Relaxed structures: ScPt2Zn3

One point defect at a time was put into ScPt2Zn3: Zn vacancy; Zn-on-Pt antisite. The perfect cell has 36 atoms. Its lattice was held, and the atoms relaxed.

A neutral Zn vacancy in ScPt2Zn3 (P6/mmm), 36-atom cell, relaxed in r2SCAN:
{"group": "Cmmm", "cell": {"a": 8.849, "b": 15.326, "c": 8.551}, "sites": [["Pt", "8o", 0.1644, 0.5, 0.25], ["Pt", "16r", 0.1677, 0.1654, 0.2544], ["Sc", "4k", 0, 0, 0.2305], ["Sc", "8n", 0, 0.3335, 0.2316], ["Zn", "2b", 0, 0.5, 0], ["Zn", "4e", 0.25, 0.25, 0], ["Zn", "4f", 0.25, 0.25, 0.5], ["Zn", "4i", 0, 0.1658, 0], ["Zn", "4j", 0, 0.1585, 0.5], ["Zn", "8p", 0.2486, 0.4162, 0], ["Zn", "8q", 0.2214, 0.4175, 0.5]]}

A neutral Zn vacancy in ScPt2Zn3 (P6/mmm), 36-atom cell, relaxed in PBEsol:
{"group": "Cmmm", "cell": {"a": 8.792, "b": 15.227, "c": 8.531}, "sites": [["Pt", "8o", 0.164, 0, 0.2505], ["Pt", "16r", 0.1676, 0.3348, 0.2465], ["Sc", "4l", 0, 0.5, 0.2644], ["Sc", "8n", 0, 0.1668, 0.2616], ["Zn", "2d", 0, 0, 0.5], ["Zn", "4e", 0.25, 0.25, 0], ["Zn", "4f", 0.25, 0.25, 0.5], ["Zn", "4i", 0, 0.3422, 0], ["Zn", "4j", 0, 0.3344, 0.5], ["Zn", "8p", 0.2179, 0.0831, 0], ["Zn", "8q", 0.2487, 0.0838, 0.5]]}

A neutral Zn vacancy in ScPt2Zn3 (P6/mmm), 36-atom cell, relaxed in r2SCAN+SOC:
{"group": "Cmmm", "cell": {"a": 8.841, "b": 15.312, "c": 8.546}, "sites": [["Pt", "8o", 0.1643, 0, 0.2499], ["Pt", "16r", 0.1677, 0.3348, 0.2544], ["Sc", "4l", 0, 0.5, 0.2303], ["Sc", "8n", 0, 0.1666, 0.2319], ["Zn", "2a", 0, 0, 0], ["Zn", "4e", 0.25, 0.25, 0], ["Zn", "4f", 0.25, 0.25, 0.5], ["Zn", "4i", 0, 0.334, 0], ["Zn", "4j", 0, 0.3415, 0.5], ["Zn", "8p", 0.2487, 0.0838, 0], ["Zn", "8q", 0.2208, 0.0826, 0.5]]}

A neutral Zn-on-Pt antisite in ScPt2Zn3 (P6/mmm), 36-atom cell, relaxed in r2SCAN:
{"group": "P-62m", "cell": {"a": 8.849, "c": 8.551}, "sites": [["Pt", "1b", 0, 0, 0.5], ["Pt", "2c", "1/3", "2/3", 0], ["Pt", "2d", "1/3", "2/3", 0.5], ["Pt", "3f", 0, 0.6892, 0], ["Pt", "3g", 0, 0.6596, 0.5], ["Sc", "3f", 0, 0.3448, 0], ["Sc", "3g", 0, 0.3344, 0.5], ["Zn", "1a", 0, 0, 0], ["Zn", "6i", 0, 0.8337, 0.2577], ["Zn", "12l", 0.1673, 0.6693, 0.2481]]}

A neutral Zn-on-Pt antisite in ScPt2Zn3 (P6/mmm), 36-atom cell, relaxed in PBEsol:
{"group": "P-62m", "cell": {"a": 8.792, "c": 8.531}, "sites": [["Pt", "1b", 0, 0, 0.5], ["Pt", "2c", "1/3", "2/3", 0], ["Pt", "2d", "1/3", "2/3", 0.5], ["Pt", "3f", 0, 0.3133, 0], ["Pt", "3g", 0, 0.3396, 0.5], ["Sc", "3f", 0, 0.655, 0], ["Sc", "3g", 0, 0.666, 0.5], ["Zn", "1a", 0, 0, 0], ["Zn", "6i", 0, 0.1662, 0.2568], ["Zn", "12l", 0.1675, 0.498, 0.2483]]}

A neutral Zn-on-Pt antisite in ScPt2Zn3 (P6/mmm), 36-atom cell, relaxed in r2SCAN+SOC:
{"group": "P-62m", "cell": {"a": 8.841, "c": 8.546}, "sites": [["Pt", "1b", 0, 0, 0.5], ["Pt", "2c", "1/3", "2/3", 0], ["Pt", "2d", "1/3", "2/3", 0.5], ["Pt", "3f", 0, 0.3111, 0], ["Pt", "3g", 0, 0.3405, 0.5], ["Sc", "3f", 0, 0.655, 0], ["Sc", "3g", 0, 0.6656, 0.5], ["Zn", "1a", 0, 0, 0], ["Zn", "6i", 0, 0.1663, 0.2577], ["Zn", "12l", 0.1674, 0.498, 0.2481]]}
